Relaxed structures: Au5Ag4In2

Films of Au5Ag4In2 were cut with (010) or (100) faces. Each has the bulk's composition, and bare surfaces. Indices refer to the conventional cell of the ordered crystal (Pbam). The in-plane lattice was held at the bulk's, and all atoms relaxed.

The (010) surface of Au5Ag4In2 (Pbam), 9.3 Å film, relaxed in PBEsol:
11
Lattice="3.0613 0 0 0 6.9694 0 0 0 21.1084" pbc="T T F"
In 0 2.798 6.564
Au 1.531 5.05 7.293
Ag 0 0.263 8.065
Au 1.531 2.408 9.045
Ag 0 4.723 9.673
Au 1.531 0 10.554
Ag 0 2.247 11.436
Au 1.531 4.561 12.064
Ag 0 6.706 13.044
Au 1.531 1.919 13.816
In 0 4.171 14.545

The (010) surface of Au5Ag4In2 (Pbam), 9.3 Å film, relaxed in r2SCAN:
11
Lattice="3.1901 0 0 0 7.0013 0 0 0 21.1084" pbc="T T F"
In 0 2.878 6.556
Au 1.595 5.093 7.341
Ag 0 0.278 8.069
Au 1.595 2.426 9.018
Ag 0 4.743 9.705
Au 1.595 0 10.554
Ag 0 2.259 11.403
Au 1.595 4.575 12.091
Ag 0 6.723 13.039
Au 1.595 1.909 13.767
In 0 4.123 14.552

The (100) surface of Au5Ag4In2 (Pbam), 10.5 Å film, relaxed in PBEsol:
33
Lattice="18.6376 0 0 0 3.0613 0 0 0 22.6136" pbc="T T F"
Au 1.951 1.531 6.102
Ag 18.337 0 6.65
Au 16.097 1.531 7.208
In 13.763 0 7.337
Ag 6.337 0 7.697
In 3.548 0 7.792
Au 8.677 1.531 7.815
Ag 11.054 0 7.928
Au 1.036 1.531 8.75
Ag 17.296 0 9.341
Au 5.065 1.531 9.817
Au 14.962 1.531 9.907
Ag 7.783 0 10.039
Au 10.265 1.531 10.234
In 12.691 0 10.439
Ag 2.537 0 10.589
Au 0 1.531 11.307
Ag 16.101 0 12.024
In 5.947 0 12.175
Au 8.373 1.531 12.38
Ag 10.855 0 12.574
Au 3.676 1.531 12.707
Au 13.573 1.531 12.797
Ag 1.341 0 13.273
Au 17.602 1.531 13.864
Ag 7.583 0 14.685
In 15.089 0 14.822
Au 9.96 1.531 14.799
Ag 12.3 0 14.916
In 4.875 0 15.276
Au 2.541 1.531 15.406
Ag 0.3 0 15.964
Au 16.687 1.531 16.512
